Relaxed structures: ZnSe

In ZnSe, every Se atom was replaced by S or Te. Each began in the structure of ZnSe, and the atoms and the lattice relaxed within its symmetry.

ZnSe (F-43m), relaxed in PBEsol+D3 (GPAW):
{"group": "F-43m", "cell": {"a": 5.575}, "sites": [["Se", "4d", 0.25, 0.25, 0.75], ["Zn", "4a", 0, 0, 0]]}

ZnS (F-43m), relaxed in PBEsol+D3 (GPAW):
{"group": "F-43m", "cell": {"a": 5.308}, "sites": [["S", "4d", 0.25, 0.25, 0.75], ["Zn", "4a", 0, 0, 0]]}

ZnTe (F-43m), relaxed in PBEsol+D3 (GPAW):
{"group": "F-43m", "cell": {"a": 6.001}, "sites": [["Te", "4d", 0.25, 0.25, 0.75], ["Zn", "4a", 0, 0, 0]]}

ZnS (F-43m), held on the lattice of ZnSe, relaxed in PBEsol+D3 (GPAW):
{"group": "F-43m", "cell": {"a": 5.575}, "sites": [["S", "4d", 0.25, 0.25, 0.75], ["Zn", "4a", 0, 0, 0]]}

ZnS (F-43m), held on the lattice of ZnSe, relaxed in LDA (CP2K):
{"group": "F-43m", "cell": {"a": 5.589}, "sites": [["S", "4d", 0.25, 0.25, 0.75], ["Zn", "4a", 0, 0, 0]]}
